Relaxed structures: TaSi2

A uniaxial stress strained TaSi2 along [11-20]. Positive strain is tensile. The atoms and the rest of the lattice relaxed, so that the only stress is the imposed one.

TaSi2 (P6422), relaxed in AM05 (VASP):
{"group": "P6_422", "cell": {"a": 4.75, "c": 6.545}, "sites": [["Si", "6i", 0.1592, 0.3184, 0], ["Ta", "3c", 0, 0.5, "1/3"]]}

TaSi2 (P6422), -1% uniaxial strain along [11-20], relaxed in r2SCAN (VASP):
{"group": "C222", "cell": {"a": 4.735, "b": 8.299, "c": 6.565}, "sites": [["Si", "4h", 0, 0.1583, 0.5], ["Si", "8l", 0.2379, 0.0789, 0.8335], ["Ta", "2c", 0, 0.5, 0.5], ["Ta", "4k", 0.25, 0.25, 0.1662]]}

TaSi2 (P6422), -1% uniaxial strain along [11-20], relaxed in PBEsol (GPAW):
{"group": "C222", "cell": {"a": 4.722, "b": 8.276, "c": 6.572}, "sites": [["Si", "4h", 0, 0.1594, 0.5], ["Si", "8l", 0.2395, 0.0794, 0.8336], ["Ta", "2c", 0, 0.5, 0.5], ["Ta", "4k", 0.25, 0.25, 0.1662]]}

TaSi2 (P6422), -1% uniaxial strain along [11-20], relaxed in AM05 (VASP):
{"group": "C222", "cell": {"a": 4.703, "b": 8.243, "c": 6.555}, "sites": [["Si", "4h", 0, 0.1593, 0.5], ["Si", "8l", 0.2394, 0.0794, 0.8336], ["Ta", "2c", 0, 0.5, 0.5], ["Ta", "4k", 0.25, 0.25, 0.1662]]}

TaSi2 (P6422), +1% uniaxial strain along [11-20], relaxed in r2SCAN (VASP):
{"group": "C222", "cell": {"a": 4.831, "b": 8.272, "c": 6.546}, "sites": [["Si", "4g", 0, 0.1582, 0], ["Si", "8l", 0.2367, 0.0793, 0.3331], ["Ta", "2b", 0, 0.5, 0], ["Ta", "4k", 0.25, 0.25, 0.6671]]}

TaSi2 (P6422), +1% uniaxial strain along [11-20], relaxed in PBEsol (GPAW):
{"group": "C222", "cell": {"a": 4.817, "b": 8.247, "c": 6.553}, "sites": [["Si", "4g", 0, 0.1592, 0], ["Si", "8l", 0.2384, 0.0798, 0.3331], ["Ta", "2b", 0, 0.5, 0], ["Ta", "4k", 0.25, 0.25, 0.6671]]}

TaSi2 (P6422), +1% uniaxial strain along [11-20], relaxed in AM05 (VASP):
{"group": "C222", "cell": {"a": 4.798, "b": 8.214, "c": 6.536}, "sites": [["Si", "4g", 0, 0.1591, 0], ["Si", "8l", 0.2382, 0.0798, 0.3331], ["Ta", "2b", 0, 0.5, 0], ["Ta", "4k", 0.25, 0.25, 0.6671]]}

TaSi2 (P6422), +2% uniaxial strain along [11-20], relaxed in r2SCAN (VASP):
{"group": "C222", "cell": {"a": 4.879, "b": 8.26, "c": 6.537}, "sites": [["Si", "4g", 0, 0.1583, 0], ["Si", "8l", 0.2361, 0.0794, 0.333], ["Ta", "2b", 0, 0.5, 0], ["Ta", "4k", 0.25, 0.25, 0.6676]]}

TaSi2 (P6422), +2% uniaxial strain along [11-20], relaxed in PBEsol (GPAW):
{"group": "C222", "cell": {"a": 4.865, "b": 8.233, "c": 6.544}, "sites": [["Si", "4g", 0, 0.1593, 0], ["Si", "8l", 0.2379, 0.08, 0.3329], ["Ta", "2b", 0, 0.5, 0], ["Ta", "4k", 0.25, 0.25, 0.6676]]}

TaSi2 (P6422), +2% uniaxial strain along [11-20], relaxed in AM05 (VASP):
{"group": "C222", "cell": {"a": 4.845, "b": 8.201, "c": 6.527}, "sites": [["Si", "4h", 0, 0.1592, 0.5], ["Si", "8l", 0.2377, 0.08, 0.8329], ["Ta", "2c", 0, 0.5, 0.5], ["Ta", "4k", 0.25, 0.25, 0.1676]]}

TaSi2 (P6422), +2% uniaxial strain along [11-20], other dimensions held, relaxed in r2SCAN (VASP):
{"group": "C222", "cell": {"a": 4.879, "b": 8.285, "c": 6.556}, "sites": [["Si", "4g", 0, 0.1583, 0], ["Si", "8l", 0.2363, 0.0794, 0.333], ["Ta", "2b", 0, 0.5, 0], ["Ta", "4k", 0.25, 0.25, 0.6674]]}

TaSi2 (P6422), +2% uniaxial strain along [11-20], other dimensions held, relaxed in PBEsol (GPAW):
{"group": "C222", "cell": {"a": 4.865, "b": 8.261, "c": 6.562}, "sites": [["Si", "4g", 0, 0.1593, 0], ["Si", "8l", 0.238, 0.0799, 0.333], ["Ta", "2b", 0, 0.5, 0], ["Ta", "4k", 0.25, 0.25, 0.6675]]}

TaSi2 (P6422), +2% uniaxial strain along [11-20], other dimensions held, relaxed in AM05 (VASP):
{"group": "C222", "cell": {"a": 4.845, "b": 8.228, "c": 6.545}, "sites": [["Si", "4h", 0, 0.1592, 0.5], ["Si", "8l", 0.2378, 0.0799, 0.833], ["Ta", "2c", 0, 0.5, 0.5], ["Ta", "4k", 0.25, 0.25, 0.1675]]}
